Computed properties of Yb2GdIn3 (P-3m1)

Yb2GdIn3 was modelled from YbIn (Pm-3m) by replacing 33.3% of the Yb by Gd in an ordered pattern.

The geometry is from PBEsol (our DFT code, 420 eV cutoff) under symmetry constraints. Single-point runs followed with the hybrid HSE06 (our DFT code).

Computing times, on virtual CPUs of a shared AMD EPYC server
Method | k-points | One run
PBEsol (our DFT code) | 8×8×5 | 2.5 min on 1 CPU
mBEEF (VASP) | 8×8×5 | not given
r2SCAN (VASP) | 8×8×5 | not given
HSE06 (our DFT code) | 7×7×4 | 3.6 min on 8 CPUs
HSE03 (our DFT code) | 7×7×4 | 3.3 min on 8 CPUs
One run is the wall time to compute the 6-atom cell from scratch, at fixed geometry with those k-points, plus any analysis of its bands, orbitals and charges, which differs between methods.

A machine-learned potential finds that this structure, once disturbed, distorts and gains at least 6 meV per atom. PBEsol: Without U the 4f levels lie too near the Fermi level. HSE06: An open 4f shell can settle in one of several states, which need not be the lowest. HSE06 tends to make a metal's bands too wide and its moments too large, so a GGA is often nearer to measurement. The density of states is a broadened average over interpolated bands, and can be 20% or more from the value at the Fermi level itself. Bulk Yb2GdIn3 was computed with parallel spins. At its relaxed geometry under PBEsol, the lower of two antiparallel starts ends within 15 meV per magnetic atom, so the true order is left open.

The crystal is trigonal (P-3m1). Its primitive cell in extended XYZ format, in Å:
6
Lattice="3.7326 0 3.7326 0 3.7326 3.7326 -3.7358 -3.7358 3.7358" pbc="T T T"
In -1.874 -1.874 5.606
In 1.87 1.87 5.595
In -1.868 -1.868 1.868
Gd 0 0 0
Yb -0.019 -0.019 3.751
Yb 0.016 0.016 7.45

Formation energy (eV/atom): PBEsol gives −0.523
Spin moment per atom (μB): PBEsol gives 1.21, HSE06 gives 1.21
Volume per atom (Å³): PBEsol gives 26.02
Density of states within 0.4 eV of E_F (states/eV per atom): PBEsol gives 3.93, HSE06 gives 0.42

It has no band gap in PBEsol. It has none in HSE06 or HSE03 either. In VASP, PBEsol gives a density of states within 0.4 eV of E_F of 0.88 states/eV per atom.

At 0 K, the machine-learned potential PET-OMat-S finds almost no stiffness against one strain.